Orthorhombic KNaNb2O6 from first principles

This crystal was derived from KNbO3 (Pm-3m) by making a 2 + 2 superlattice of K and Na (110) planes.

How was it computed?
HSE06: hybrid DFT (VASP), gave the structure
r2SCAN: meta-GGA DFT (VASP), relaxed for itself
SevenNet-0: machine-learned potential, relaxed for itself

Computing times, on virtual CPUs of a shared Intel Xeon server
Method | k-points | One run
HSE06 (VASP) | 5×3×2 | 39 min on 16 CPUs
r2SCAN (VASP) | 6×4×2 | 3.6 min on 4 CPUs
DD-r2SCANH (VASP) | 3×2×1 | 5.8 min on 6 CPUs
G0W0@HSE06 (VASP) | 4×3×1 | 81 min on 16 CPUs
evGW@r2SCAN (VASP) | 4×3×1 | 34 min on 16 CPUs
SevenNet-0 | n/a | under 1 s on 1 CPU
One run is the wall time to compute the 20-atom cell from scratch, at fixed geometry with those k-points, plus any analysis of its bands, orbitals and charges, which differs between methods. One run of DD-r2SCANH (VASP) leaves out the run for its permittivity. Semilocal runs correct the energies, forces and stresses of HSE06 (VASP) for a coarse k-mesh, and a single run's time leaves them out.

A machine-learned potential finds that this structure, once disturbed, distorts and gains at least 12 meV per atom. The HSE06 k-mesh is coarse, which can put its gap about 0.05 eV off.

Where are the atoms?
The crystal is orthorhombic, Pmma (No. 51), with a = 5.598 Å, b = 3.955 Å, c = 11.175 Å. Its sites are O 2d (0, 1/2, 1/2), 2b (0, 1/2, 0), 4j (0.002, 1/2, 0.2525), 2e (1/4, 0, 0.6209), 2e (1/4, 0, 0.1289); Na 2e (1/4, 0, 0.3751); K 2e (3/4, 0, 0.1256); Nb 2f (1/4, 1/2, 0.6231), 2f (1/4, 1/2, 0.1268).

What does the calculation predict?
Property | HSE06 | r2SCAN | SevenNet-0
Band gap (eV) | 2.92 | 1.99 | n/a
Formation energy (eV/atom) | −2.630 | −2.791 | −2.446
Volume per atom (Å³) | 12.37 | 12.53 | 13.12

In HSE06 the gap is nearly direct in this ordered cell; the conduction edge is mainly Nb d. evGW@r2SCAN tends to overestimate gaps. The self-consistent evGW@r2SCAN in the program VASP gives a band gap of 3.19 eV.

What has been measured?
A sample of this composition has been made, with a cell that fits Amm2 (Dwivedi et al., 2018).

What is known of its stability?
At 0 K, SevenNet-0 finds it unstable, with imaginary vibration at the zone centre (down to 196i cm⁻¹).